Relaxed structures: TiNb2Ru4Al

One point defect at a time was put into TiNb2Ru4Al: Ti vacancy; Nb-on-Ti antisite; Ru vacancy (next to 3 Al, 4 Nb and 1 Ti). The perfect cell has 32 atoms. Its lattice was held, and the atoms relaxed.

A neutral Ti vacancy in TiNb2Ru4Al (R-3m), 32-atom cell, relaxed in r2SCAN:
{"group": "R-3m", "cell": {"a": 8.736, "c": 21.523}, "sites": [["Al", "3b", 0, 0, 0.5], ["Al", "9d", 0, 0.5, 0.5], ["Nb", "6c", 0, 0, 0.2471], ["Nb", "18h", 0.0076, 0.5038, 0.7506], ["Ru", "6c", 0, 0, 0.1242], ["Ru", "6c", 0, 0, 0.3745], ["Ru", "18h", 0.0025, 0.5013, 0.1238], ["Ru", "18h", 0.0029, 0.5014, 0.374], ["Ti", "9e", 0, 0.5, 0]]}

A neutral Ti vacancy in TiNb2Ru4Al (R-3m), 32-atom cell, relaxed in PBEsol:
{"group": "R-3m", "cell": {"a": 8.689, "c": 21.401}, "sites": [["Al", "3a", 0, 0, 0], ["Al", "9e", 0, 0.5, 0], ["Nb", "6c", 0, 0, 0.2527], ["Nb", "18h", 0.0073, 0.5036, 0.2505], ["Ru", "6c", 0, 0, 0.1255], ["Ru", "6c", 0, 0, 0.3762], ["Ru", "18h", 0.0018, 0.5009, 0.8739], ["Ru", "18h", 0.0024, 0.5012, 0.6238], ["Ti", "9d", 0, 0.5, 0.5]]}

A neutral Nb-on-Ti antisite in TiNb2Ru4Al (R-3m), 32-atom cell, relaxed in r2SCAN:
{"group": "R-3m", "cell": {"a": 8.736, "c": 21.523}, "sites": [["Al", "3b", 0, 0, 0.5], ["Al", "9d", 0, 0.5, 0.5], ["Nb", "3a", 0, 0, 0], ["Nb", "6c", 0, 0, 0.2482], ["Nb", "18h", 0.0004, 0.5002, 0.7515], ["Ru", "6c", 0, 0, 0.1262], ["Ru", "6c", 0, 0, 0.375], ["Ru", "18h", 0.0001, 0.5001, 0.1248], ["Ru", "18h", 0.0041, 0.502, 0.3756], ["Ti", "9e", 0, 0.5, 0]]}

A neutral Nb-on-Ti antisite in TiNb2Ru4Al (R-3m), 32-atom cell, relaxed in PBEsol:
{"group": "R-3m", "cell": {"a": 8.689, "c": 21.401}, "sites": [["Al", "3a", 0, 0, 0], ["Al", "9e", 0, 0.5, 0], ["Nb", "3b", 0, 0, 0.5], ["Nb", "6c", 0, 0, 0.2516], ["Nb", "18h", 0, 0.5, 0.7486], ["Ru", "6c", 0, 0, 0.1251], ["Ru", "6c", 0, 0, 0.3741], ["Ru", "18h", 0, 0.5, 0.6247], ["Ru", "18h", 0.0038, 0.5019, 0.8754], ["Ti", "9d", 0, 0.5, 0.5]]}

A neutral Ru vacancy (next to 3 Al, 4 Nb and 1 Ti) in TiNb2Ru4Al (R-3m), 32-atom cell, relaxed in r2SCAN:
{"group": "R3m", "cell": {"a": 8.736, "c": 21.523}, "sites": [["Al", "3a", 0, 0, 0.4989], ["Al", "9b", 0.1679, 0.3359, 0.8328], ["Nb", "3a", 0, 0, 0.2411], ["Nb", "3a", 0, 0, 0.7522], ["Nb", "9b", 0.0152, 0.5076, 0.7543], ["Nb", "9b", 0.1667, 0.3335, 0.5812], ["Ru", "3a", 0, 0, 0.3743], ["Ru", "3a", 0, 0, 0.626], ["Ru", "3a", 0, 0, 0.8761], ["Ru", "9b", 0.0001, 0.5001, 0.3739], ["Ru", "9b", 0.0007, 0.5004, 0.1237], ["Ru", "9b", 0.1672, 0.3343, 0.9591], ["Ru", "9b", 0.1672, 0.3344, 0.2097], ["Ti", "3a", 0, 0, 0.0015], ["Ti", "9b", 0.0035, 0.5017, 0.0004]]}

A neutral Ru vacancy (next to 3 Al, 4 Nb and 1 Ti) in TiNb2Ru4Al (R-3m), 32-atom cell, relaxed in PBEsol:
{"group": "R3m", "cell": {"a": 8.689, "c": 21.401}, "sites": [["Al", "3a", 0, 0, 0.999], ["Al", "9b", 0.1688, 0.3377, 0.3326], ["Nb", "3a", 0, 0, 0.2522], ["Nb", "3a", 0, 0, 0.7418], ["Nb", "9b", 0.0148, 0.5074, 0.254], ["Nb", "9b", 0.1669, 0.3338, 0.0812], ["Ru", "3a", 0, 0, 0.126], ["Ru", "3a", 0, 0, 0.3762], ["Ru", "3a", 0, 0, 0.8742], ["Ru", "9b", 0.0004, 0.5002, 0.8739], ["Ru", "9b", 0.0008, 0.5004, 0.6236], ["Ru", "9b", 0.1673, 0.3346, 0.4592], ["Ru", "9b", 0.1674, 0.3347, 0.7099], ["Ti", "3a", 0, 0, 0.5016], ["Ti", "9b", 0.0025, 0.5013, 0.5003]]}
